Computed properties of Tl2N2O3S3 (Pm)

Tl2N2O3S3 was built from Cs2N2O3S3 (Pm; itself made from CsNO3 by substitution) by replacing Cs by Tl.

We optimised the atoms and lattice with plane-wave PBEsol in VASP, keeping the symmetry. We then ran the hybrid HSE06@PBE (GPAW) and SCAN (VASP) on the result.

Computing times, on virtual CPUs of a shared server
Method | k-points | One run
PBEsol (VASP) | 5×4×4 | not given
SCAN (VASP) | 5×4×4 | not given
HSE06@PBE (GPAW) | 3×3×2 | 1.9 min on 4 CPUs
One run is the wall time to compute the 10-atom cell from scratch, at fixed geometry with those k-points, plus any analysis of its bands, orbitals and charges, which differs between methods.

A machine-learned potential finds that this structure, once disturbed, distorts and gains at least 8 meV per atom. The HSE06@PBE k-mesh misses a band edge, which was reached by a step of 0.10 eV along the PBEsol bands. Spin-orbit coupling is left out of the properties listed below, though the crystal holds Tl. The formation energy's elemental references include the S8 molecule. In PBEsol, the valence edge lies off the points of symmetry and was only roughly located, which at times puts the hole mass 10% or more off.

The crystal is monoclinic (Pm). Its primitive cell in fractional coordinates:
a, b, c = 5.462, 5.736, 6.276 Å; α, β, γ = 90°, 85.08°, 90°
N 0.0458 0 0.9783
N 0.9784 0.5 0.4785
O 0.9373 0 0.8101
O 0.2753 0 0.9731
O 0.076 0.5 0.2893
S 0.1583 0.5 0.6848
S 0.6683 0.5 0.5319
S 0.8698 0 0.2196
Tl 0.6605 0.5 0.0446
Tl 0.3304 0 0.4898

Band gap (eV): PBEsol gives 0.46, HSE06@PBE gives 1.23, SCAN gives 0.64
Formation energy (eV/atom): PBEsol gives −0.153
Volume per atom (Å³): PBEsol gives 19.59
Harmonic-mean electron mass (m_e): PBEsol gives 0.957
Harmonic-mean hole mass (m_e): PBEsol gives 1.02

In PBEsol the gap is indirect; the valence edge is mainly S p; the conduction edge is mainly N p and O p. Local-orbital revPBE in the program SIESTA disagrees on the volume per atom, giving 23.64 Å³. The machine-learned potential MACE-MPA-0 has no result, as it relaxes the parent to another structure.